Relaxed structures: HfTaSe4

In HfTaSe4, one Se atom in 16 (next to 3 Hf) was replaced by P, S or As. All runs used one cell of 24 atoms, in which the atoms and the lattice relaxed.

P substituting for Se (next to 3 Hf) in HfTaSe4 (P-3m1), 1 in 16, relaxed in r2SCAN+D3(BJ) (VASP):
{"group": "P3m1", "cell": {"a": 7.208, "c": 12.326}, "sites": [["Hf", "1b", "1/3", "2/3", 0.4992], ["Hf", "3d", 0.3259, 0.163, 0.4957], ["P", "1a", 0, 0, 0.3759], ["Se", "1a", 0, 0, 0.8727], ["Se", "1c", "2/3", "1/3", 0.1295], ["Se", "1c", "2/3", "1/3", 0.6275], ["Se", "3d", 0.0005, 0.5002, 0.873], ["Se", "3d", 0.0017, 0.5008, 0.3672], ["Se", "3d", 0.166, 0.3319, 0.1301], ["Se", "3d", 0.1676, 0.3353, 0.6305], ["Ta", "1b", "1/3", "2/3", 0.0021], ["Ta", "3d", 0.3334, 0.1667, 0.0012]]}

P substituting for Se (next to 3 Hf) in HfTaSe4 (P-3m1), 1 in 16, relaxed in rev-vdW-DF2 (VASP):
{"group": "P3m1", "cell": {"a": 7.178, "c": 12.303}, "sites": [["Hf", "1b", "1/3", "2/3", 0.4993], ["Hf", "3d", 0.3265, 0.1633, 0.4956], ["P", "1a", 0, 0, 0.3727], ["Se", "1a", 0, 0, 0.8701], ["Se", "1c", "2/3", "1/3", 0.1323], ["Se", "1c", "2/3", "1/3", 0.6303], ["Se", "3d", 0.0006, 0.5003, 0.8705], ["Se", "3d", 0.0016, 0.5008, 0.3642], ["Se", "3d", 0.1658, 0.3316, 0.1331], ["Se", "3d", 0.1675, 0.335, 0.6331], ["Ta", "1b", "1/3", "2/3", 0.0023], ["Ta", "3d", 0.3334, 0.1667, 0.0013]]}

P substituting for Se (next to 3 Hf) in HfTaSe4 (P-3m1), 1 in 16, relaxed in optB88-vdW (CP2K):
{"group": "P3m1", "cell": {"a": 7.264, "c": 12.451}, "sites": [["Hf", "1b", "1/3", "2/3", 0.4996], ["Hf", "3d", 0.3258, 0.1629, 0.4954], ["P", "1a", 0, 0, 0.3766], ["Se", "1a", 0, 0, 0.8725], ["Se", "1c", "2/3", "1/3", 0.1295], ["Se", "1c", "2/3", "1/3", 0.6274], ["Se", "3d", 0.0004, 0.5002, 0.8728], ["Se", "3d", 0.0019, 0.501, 0.3674], ["Se", "3d", 0.1659, 0.3319, 0.1303], ["Se", "3d", 0.1676, 0.3352, 0.6303], ["Ta", "1b", "1/3", "2/3", 0.002], ["Ta", "3d", 0.3334, 0.1667, 0.0011]]}

S substituting for Se (next to 3 Hf) in HfTaSe4 (P-3m1), 1 in 16, relaxed in r2SCAN+D3(BJ) (VASP):
{"group": "P3m1", "cell": {"a": 7.22, "c": 12.414}, "sites": [["Hf", "1b", "1/3", "2/3", 0.499], ["Hf", "3d", 0.331, 0.1655, 0.498], ["S", "1a", 0, 0, 0.3833], ["Se", "1a", 0, 0, 0.8728], ["Se", "1c", "2/3", "1/3", 0.1272], ["Se", "1c", "2/3", "1/3", 0.6276], ["Se", "3d", 0.0004, 0.5002, 0.8731], ["Se", "3d", 0.1663, 0.3326, 0.1277], ["Se", "3d", 0.167, 0.3339, 0.6288], ["Se", "3d", 0.5001, 0.0001, 0.3687], ["Ta", "1b", "1/3", "2/3", 0.0009], ["Ta", "3d", 0.3334, 0.1667, 0.0001]]}

S substituting for Se (next to 3 Hf) in HfTaSe4 (P-3m1), 1 in 16, relaxed in rev-vdW-DF2 (VASP):
{"group": "P3m1", "cell": {"a": 7.194, "c": 12.351}, "sites": [["Hf", "1b", "1/3", "2/3", 0.4991], ["Hf", "3d", 0.3309, 0.1655, 0.498], ["S", "1a", 0, 0, 0.3807], ["Se", "1a", 0, 0, 0.8697], ["Se", "1c", "2/3", "1/3", 0.1302], ["Se", "1c", "2/3", "1/3", 0.6308], ["Se", "3d", 0.0004, 0.5002, 0.87], ["Se", "3d", 0.1662, 0.3325, 0.1307], ["Se", "3d", 0.167, 0.3339, 0.632], ["Se", "3d", 0.5001, 0.0002, 0.3655], ["Ta", "1b", "1/3", "2/3", 0.001], ["Ta", "3d", 0.3335, 0.1667, 0]]}

S substituting for Se (next to 3 Hf) in HfTaSe4 (P-3m1), 1 in 16, relaxed in optB88-vdW (CP2K):
{"group": "P3m1", "cell": {"a": 7.272, "c": 12.511}, "sites": [["Hf", "1b", "1/3", "2/3", 0.4993], ["Hf", "3d", 0.3312, 0.1656, 0.4977], ["S", "1a", 0, 0, 0.3839], ["Se", "1a", 0, 0, 0.8724], ["Se", "1c", "2/3", "1/3", 0.1277], ["Se", "1c", "2/3", "1/3", 0.6275], ["Se", "3d", 0.0001, 0.5001, 0.3684], ["Se", "3d", 0.0004, 0.5002, 0.8727], ["Se", "3d", 0.1662, 0.3324, 0.1283], ["Se", "3d", 0.1668, 0.3337, 0.6287], ["Ta", "1b", "1/3", "2/3", 0.0012], ["Ta", "3d", 0.3334, 0.1667, 0.0001]]}

As substituting for Se (next to 3 Hf) in HfTaSe4 (P-3m1), 1 in 16, relaxed in r2SCAN+D3(BJ) (VASP):
{"group": "P3m1", "cell": {"a": 7.213, "c": 12.377}, "sites": [["As", "1a", 0, 0, 0.3658], ["Hf", "1b", "1/3", "2/3", 0.4997], ["Hf", "3d", 0.3289, 0.1645, 0.4978], ["Se", "1a", 0, 0, 0.8732], ["Se", "1c", "2/3", "1/3", 0.1289], ["Se", "1c", "2/3", "1/3", 0.6284], ["Se", "3d", 0.0004, 0.5002, 0.8734], ["Se", "3d", 0.0015, 0.5007, 0.3686], ["Se", "3d", 0.166, 0.3321, 0.1293], ["Se", "3d", 0.1674, 0.3348, 0.6305], ["Ta", "1b", "1/3", "2/3", 0.0015], ["Ta", "3d", 0.3333, 0.1666, 0.0012]]}

As substituting for Se (next to 3 Hf) in HfTaSe4 (P-3m1), 1 in 16, relaxed in rev-vdW-DF2 (VASP):
{"group": "P3m1", "cell": {"a": 7.182, "c": 12.345}, "sites": [["As", "1a", 0, 0, 0.362], ["Hf", "1b", "1/3", "2/3", 0.4998], ["Hf", "3d", 0.3296, 0.1648, 0.4979], ["Se", "1a", 0, 0, 0.8705], ["Se", "1c", "2/3", "1/3", 0.1317], ["Se", "1c", "2/3", "1/3", 0.6314], ["Se", "3d", 0.0006, 0.5003, 0.8707], ["Se", "3d", 0.0013, 0.5007, 0.3656], ["Se", "3d", 0.1659, 0.3318, 0.1322], ["Se", "3d", 0.1673, 0.3345, 0.6333], ["Ta", "1b", "1/3", "2/3", 0.0017], ["Ta", "3d", 0.3334, 0.1667, 0.0012]]}

As substituting for Se (next to 3 Hf) in HfTaSe4 (P-3m1), 1 in 16, relaxed in optB88-vdW (CP2K):
{"group": "P3m1", "cell": {"a": 7.269, "c": 12.509}, "sites": [["As", "1a", 0, 0, 0.3655], ["Hf", "1b", "1/3", "2/3", 0.5002], ["Hf", "3d", 0.3289, 0.1644, 0.4975], ["Se", "1a", 0, 0, 0.8733], ["Se", "1c", "2/3", "1/3", 0.1291], ["Se", "1c", "2/3", "1/3", 0.6281], ["Se", "3d", 0.0003, 0.5002, 0.8734], ["Se", "3d", 0.0018, 0.5009, 0.369], ["Se", "3d", 0.1661, 0.3322, 0.1294], ["Se", "3d", 0.1672, 0.3345, 0.6303], ["Ta", "1b", "1/3", "2/3", 0.0015], ["Ta", "3d", 0.3334, 0.1667, 0.0012]]}
